Relaxed structures: Co4HfZrSi4

Biaxial strain was applied to Co4HfZrSi4 in the (001) plane. Positive strain is tensile. Indices refer to the conventional cell of the ordered crystal (Cmmm). On the tetragonal axes of the simpler crystal in which Zr and Hf aren't told apart, (001) is of the type {110}. The atoms and the rest of the lattice relaxed, so that the only stress is the imposed one.

Co4HfZrSi4 (Cmmm), -1.5% biaxial strain in the (001) plane, relaxed in PBEsol (VASP):
{"group": "Cmmm", "cell": {"a": 5.15, "b": 9.409, "c": 5.28}, "sites": [["Co", "8m", 0.25, 0.25, 0.2494], ["Hf", "2a", 0, 0, 0], ["Si", "4i", 0, 0.3782, 0], ["Si", "4j", 0, 0.1222, 0.5], ["Zr", "2c", 0, 0.5, 0.5]]}

Co4HfZrSi4 (Cmmm), +1.5% biaxial strain in the (001) plane, relaxed in PBEsol (VASP):
{"group": "Cmmm", "cell": {"a": 5.307, "b": 9.696, "c": 5.184}, "sites": [["Co", "8m", 0.25, 0.25, 0.2495], ["Hf", "2a", 0, 0, 0], ["Si", "4i", 0, 0.3783, 0], ["Si", "4j", 0, 0.122, 0.5], ["Zr", "2c", 0, 0.5, 0.5]]}

Co4HfZrSi4 (Cmmm), +3% biaxial strain in the (001) plane, relaxed in PBEsol (VASP):
{"group": "Cmmm", "cell": {"a": 5.385, "b": 9.839, "c": 5.146}, "sites": [["Co", "8m", 0.25, 0.25, 0.2496], ["Hf", "2a", 0, 0, 0], ["Si", "4i", 0, 0.3781, 0], ["Si", "4j", 0, 0.1222, 0.5], ["Zr", "2c", 0, 0.5, 0.5]]}

Co4HfZrSi4 (Cmmm), +3% biaxial strain in the (001) plane, relaxed in r2SCAN (VASP):
{"group": "Cmmm", "cell": {"a": 5.402, "b": 9.853, "c": 5.166}, "sites": [["Co", "8m", 0.25, 0.25, 0.2495], ["Hf", "2a", 0, 0, 0], ["Si", "4i", 0, 0.3777, 0], ["Si", "4j", 0, 0.1226, 0.5], ["Zr", "2c", 0, 0.5, 0.5]]}

Co4HfZrSi4 (Cmmm), +3% biaxial strain in the (001) plane, other dimensions held, relaxed in PBEsol (VASP):
{"group": "Cmmm", "cell": {"a": 5.385, "b": 9.839, "c": 5.228}, "sites": [["Co", "8m", 0.25, 0.25, 0.2495], ["Hf", "2a", 0, 0, 0], ["Si", "4i", 0, 0.3777, 0], ["Si", "4j", 0, 0.1227, 0.5], ["Zr", "2c", 0, 0.5, 0.5]]}
